Crystal record: Cd3Zn3Se5Te (Cm)

The starting structure is that of CdZnSe2 (R3m), with 1/6 of the Se replaced by Te in one ordered arrangement.

How was it computed?
The geometry is from HSE06 (VASP, 450 eV cutoff) under symmetry constraints. Values from r2SCAN (VASP) follow a separate relaxation.

Computing times, on virtual CPUs of a shared Intel Xeon server
Method | k-points | One run
HSE06 (VASP) | 3×3×3 | 8.6 min on 16 CPUs
r2SCAN (VASP) | 6×6×6 | 4.2 min on 16 CPUs
MS0 (VASP) | 6×6×6 | 7.7 min on 8 CPUs
One run is the wall time to compute the 12-atom cell from scratch, at fixed geometry with those k-points, plus any analysis of its bands, orbitals and charges, which differs between methods. Semilocal runs correct the energies, forces and stresses of HSE06 (VASP) for a coarse k-mesh, and a single run's time leaves them out.

Spin-orbit coupling is left out of the properties listed below, though the crystal holds Te. The HSE06 k-mesh is coarse, which can put its gap about 0.1 eV off.

What does the calculation predict?
Property | Method and value
Band gap (eV) | HSE06 gives 1.67, r2SCAN gives 1.21
Formation energy (eV/atom) | HSE06 gives −0.755, r2SCAN gives −0.737
Volume per atom (Å³) | HSE06 gives 26.94, r2SCAN gives 26.67

In HSE06 the gap is direct; the valence edge is mainly Se p and Te p; the conduction edge is mainly Se s, Zn s and Cd s. PBEsol in the program VASP disagrees on the band gap, giving 0.65 eV.

What is known of its stability?
At 0 K, the machine-learned potential PET-MAD-S 1.6+D3(BJ) finds no imaginary vibration in a supercell of 24 atoms.

Where are the atoms?
data_Cd3Zn3Se5Te
_symmetry_space_group_name_H-M 'Cm'
_symmetry_Int_Tables_number 8
_cell_length_a 14.096
_cell_length_b 4.236
_cell_length_c 11.98
_cell_angle_alpha 90
_cell_angle_beta 115.36
_cell_angle_gamma 90
loop_
_atom_site_label
_atom_site_fract_x
_atom_site_fract_y
_atom_site_fract_z
Zn1 0.3349 0 0.1656
Zn2 0.9972 0 0.4866
Zn3 0.6722 0 0.8456
Se1 0.839 0 0.2832
Se2 0.4939 0 0.1274
Se3 0.1586 0 0.4546
Se4 0.1752 0 0.9625
Se5 0.8255 0 0.7993
Cd1 0.6712 0 0.331
Cd2 0.3245 0 0.6684
Cd3 0.0031 0 0.0018
Te1 0.5047 0 0.624